Computed properties of Hf3TaSe7Te (P3m1)

The starting structure is that of HfSe2 (P-3m1), with 1/8 of the Se replaced by Te and 1/4 of the Hf replaced by Ta in one ordered arrangement.

Method
The DFT code relaxed the cell in rVV10, with the DFT code's soft PAW datasets, plane waves to 420 eV, Gaussian smearing of 0.1 eV.

Computing times, on virtual CPUs of a shared Intel Xeon (Granite Rapids) server
Method | k-points | One run
rVV10 | 9×9×1 | 3.1 min on 1 CPU
r2SCAN | 9×9×1 | 73 s on 1 CPU
One run is the wall time to compute the 12-atom cell from scratch, at fixed geometry with those k-points, plus any analysis of its bands, orbitals and charges, which differs between methods.

The density of states is a broadened average over interpolated bands, and can be 20% or more from the value at the Fermi level itself. The geometry comes from the rVV10 functional, which tends to make lattice constants too large, by up to about 3%. The k-mesh alone can make changes of about 3% in the density of states, so its trend here is hardly resolved.

Structure
data_Hf3TaSe7Te
_symmetry_space_group_name_H-M 'P3m1'
_symmetry_Int_Tables_number 156
_cell_length_a 3.752
_cell_length_b 3.752
_cell_length_c 25.205
_cell_angle_alpha 90
_cell_angle_beta 90
_cell_angle_gamma 120
loop_
_atom_site_label
_atom_site_fract_x
_atom_site_fract_y
_atom_site_fract_z
Se1 0.6667 0.3333 0.8182
Se2 0.3333 0.6667 0.9363
Se3 0.6667 0.3333 0.5712
Se4 0.3333 0.6667 0.6907
Se5 0.6667 0.3333 0.3065
Se6 0.6667 0.3333 0.0608
Se7 0.3333 0.6667 0.1789
Te1 0.3333 0.6667 0.4324
Hf1 0 0 0.7545
Hf2 0 0 0.5093
Hf3 0 0 0.2427
Ta1 0 0 0.9985

Properties
Property | rVV10
Formation energy (eV/atom) | −1.045
Volume per atom (Å³) | 25.61
Density of states within 0.4 eV of E_F (states/eV per atom) | 0.29

It has no band gap in rVV10, and the states at the Fermi level are mainly Ta d and Hf d.